Relaxed structures: BaCaSn2O6

In BaCaSn2O6, every Ba atom was replaced by Sr or Pb. Each began in the structure of BaCaSn2O6, and the atoms and the lattice relaxed within its symmetry.

BaCaSn2O6 (P4/mmm), unstable to distortion according to a learned potential, relaxed in HSE06 (VASP):
{"group": "P4/mmm", "cell": {"a": 5.761, "c": 4.062}, "sites": [["Ba", "1b", 0, 0, 0.5], ["Ca", "1d", 0.5, 0.5, 0.5], ["O", "2e", 0, 0.5, 0.5], ["O", "4j", 0.2567, 0.2567, 0], ["Sn", "2f", 0, 0.5, 0]]}

BaCaSn2O6 (P4/mmm), unstable to distortion according to a learned potential, relaxed in PBEsol+D3 (GPAW):
{"group": "P4/mmm", "cell": {"a": 5.741, "c": 4.046}, "sites": [["Ba", "1b", 0, 0, 0.5], ["Ca", "1d", 0.5, 0.5, 0.5], ["O", "2e", 0, 0.5, 0.5], ["O", "4j", 0.2575, 0.2575, 0], ["Sn", "2f", 0, 0.5, 0]]}

BaCaSn2O6 (P4/mmm), unstable to distortion according to a learned potential, relaxed in SCAN+rVV10 (VASP):
{"group": "P4/mmm", "cell": {"a": 5.755, "c": 4.06}, "sites": [["Ba", "1b", 0, 0, 0.5], ["Ca", "1d", 0.5, 0.5, 0.5], ["O", "2e", 0, 0.5, 0.5], ["O", "4j", 0.2572, 0.2572, 0], ["Sn", "2f", 0, 0.5, 0]]}

BaCaSn2O6 (P4/mmm), unstable to distortion according to a learned potential, relaxed in AM05 (SIESTA):
{"group": "P4/mmm", "cell": {"a": 5.808, "c": 4.097}, "sites": [["Ba", "1b", 0, 0, 0.5], ["Ca", "1d", 0.5, 0.5, 0.5], ["O", "2e", 0, 0.5, 0.5], ["O", "4j", 0.2581, 0.2581, 0], ["Sn", "2f", 0, 0.5, 0]]}

SrCaSn2O6 (P4/mmm), unstable to distortion according to a learned potential, relaxed in HSE06 (VASP):
{"group": "P4/mmm", "cell": {"a": 5.711, "c": 4.037}, "sites": [["Ca", "1d", 0.5, 0.5, 0.5], ["O", "2e", 0, 0.5, 0.5], ["O", "4j", 0.2525, 0.2525, 0], ["Sn", "2f", 0, 0.5, 0], ["Sr", "1b", 0, 0, 0.5]]}

SrCaSn2O6 (P4/mmm), unstable to distortion according to a learned potential, relaxed in PBEsol+D3 (GPAW):
{"group": "P4/mmm", "cell": {"a": 5.69, "c": 4.021}, "sites": [["Ca", "1d", 0.5, 0.5, 0.5], ["O", "2e", 0, 0.5, 0.5], ["O", "4j", 0.2526, 0.2526, 0], ["Sn", "2f", 0, 0.5, 0], ["Sr", "1b", 0, 0, 0.5]]}

SrCaSn2O6 (P4/mmm), unstable to distortion according to a learned potential, relaxed in SCAN+rVV10 (VASP):
{"group": "P4/mmm", "cell": {"a": 5.706, "c": 4.034}, "sites": [["Ca", "1d", 0.5, 0.5, 0.5], ["O", "2e", 0, 0.5, 0.5], ["O", "4j", 0.2526, 0.2526, 0], ["Sn", "2f", 0, 0.5, 0], ["Sr", "1b", 0, 0, 0.5]]}

SrCaSn2O6 (P4/mmm), unstable to distortion according to a learned potential, relaxed in AM05 (SIESTA):
{"group": "P4/mmm", "cell": {"a": 5.758, "c": 4.07}, "sites": [["Ca", "1d", 0.5, 0.5, 0.5], ["O", "2e", 0, 0.5, 0.5], ["O", "4j", 0.2529, 0.2529, 0], ["Sn", "2f", 0, 0.5, 0], ["Sr", "1b", 0, 0, 0.5]]}

PbCaSn2O6 (P4/mmm), unstable to distortion according to a learned potential, relaxed in HSE06 (VASP):
{"group": "P4/mmm", "cell": {"a": 5.721, "c": 4.043}, "sites": [["Ca", "1d", 0.5, 0.5, 0.5], ["O", "2e", 0, 0.5, 0.5], ["O", "4j", 0.2557, 0.2557, 0], ["Pb", "1b", 0, 0, 0.5], ["Sn", "2f", 0, 0.5, 0]]}

PbCaSn2O6 (P4/mmm), unstable to distortion according to a learned potential, relaxed in r2SCAN (VASP):
{"group": "P4/mmm", "cell": {"a": 5.732, "c": 4.05}, "sites": [["Ca", "1d", 0.5, 0.5, 0.5], ["O", "2e", 0, 0.5, 0.5], ["O", "4j", 0.2561, 0.2561, 0], ["Pb", "1b", 0, 0, 0.5], ["Sn", "2f", 0, 0.5, 0]]}

PbCaSn2O6 (P4/mmm), unstable to distortion according to a learned potential, relaxed in PBEsol+D3 (GPAW):
{"group": "P4/mmm", "cell": {"a": 5.701, "c": 4.027}, "sites": [["Ca", "1d", 0.5, 0.5, 0.5], ["O", "2e", 0, 0.5, 0.5], ["O", "4j", 0.2568, 0.2568, 0], ["Pb", "1b", 0, 0, 0.5], ["Sn", "2f", 0, 0.5, 0]]}

PbCaSn2O6 (P4/mmm), unstable to distortion according to a learned potential, relaxed in SCAN+rVV10 (VASP):
{"group": "P4/mmm", "cell": {"a": 5.715, "c": 4.04}, "sites": [["Ca", "1d", 0.5, 0.5, 0.5], ["O", "2e", 0, 0.5, 0.5], ["O", "4j", 0.2565, 0.2565, 0], ["Pb", "1b", 0, 0, 0.5], ["Sn", "2f", 0, 0.5, 0]]}

PbCaSn2O6 (P4/mmm), unstable to distortion according to a learned potential, relaxed in AM05 (SIESTA):
{"group": "P4/mmm", "cell": {"a": 5.771, "c": 4.08}, "sites": [["Ca", "1d", 0.5, 0.5, 0.5], ["O", "2e", 0, 0.5, 0.5], ["O", "4j", 0.2574, 0.2574, 0], ["Pb", "1b", 0, 0, 0.5], ["Sn", "2f", 0, 0.5, 0]]}

SrCaSn2O6 (P4/mmm), held on the lattice of BaCaSn2O6, relaxed in HSE06 (VASP):
{"group": "P4/mmm", "cell": {"a": 5.761, "c": 4.062}, "sites": [["Ca", "1d", 0.5, 0.5, 0.5], ["O", "2e", 0, 0.5, 0.5], ["O", "4j", 0.2524, 0.2524, 0], ["Sn", "2f", 0, 0.5, 0], ["Sr", "1b", 0, 0, 0.5]]}

SrCaSn2O6 (P4/mmm), held on the lattice of BaCaSn2O6, relaxed in PBEsol (VASP):
{"group": "P4/mmm", "cell": {"a": 5.765, "c": 4.065}, "sites": [["Ca", "1d", 0.5, 0.5, 0.5], ["O", "2e", 0, 0.5, 0.5], ["O", "4j", 0.2525, 0.2525, 0], ["Sn", "2f", 0, 0.5, 0], ["Sr", "1b", 0, 0, 0.5]]}

SrCaSn2O6 (P4/mmm), held on the lattice of BaCaSn2O6, relaxed in r2SCAN (VASP):
{"group": "P4/mmm", "cell": {"a": 5.774, "c": 4.07}, "sites": [["Ca", "1d", 0.5, 0.5, 0.5], ["O", "2e", 0, 0.5, 0.5], ["O", "4j", 0.2524, 0.2524, 0], ["Sn", "2f", 0, 0.5, 0], ["Sr", "1b", 0, 0, 0.5]]}

SrCaSn2O6 (P4/mmm), held on the lattice of BaCaSn2O6, relaxed in PBEsol+D3 (GPAW):
{"group": "P4/mmm", "cell": {"a": 5.741, "c": 4.046}, "sites": [["Ca", "1d", 0.5, 0.5, 0.5], ["O", "2e", 0, 0.5, 0.5], ["O", "4j", 0.2525, 0.2525, 0], ["Sn", "2f", 0, 0.5, 0], ["Sr", "1b", 0, 0, 0.5]]}

SrCaSn2O6 (P4/mmm), held on the lattice of BaCaSn2O6, relaxed in SCAN+rVV10 (VASP):
{"group": "P4/mmm", "cell": {"a": 5.755, "c": 4.06}, "sites": [["Ca", "1d", 0.5, 0.5, 0.5], ["O", "2e", 0, 0.5, 0.5], ["O", "4j", 0.2525, 0.2525, 0], ["Sn", "2f", 0, 0.5, 0], ["Sr", "1b", 0, 0, 0.5]]}

SrCaSn2O6 (P4/mmm), held on the lattice of BaCaSn2O6, relaxed in AM05 (SIESTA):
{"group": "P4/mmm", "cell": {"a": 5.808, "c": 4.097}, "sites": [["Ca", "1d", 0.5, 0.5, 0.5], ["O", "2e", 0, 0.5, 0.5], ["O", "4j", 0.2526, 0.2526, 0], ["Sn", "2f", 0, 0.5, 0], ["Sr", "1b", 0, 0, 0.5]]}
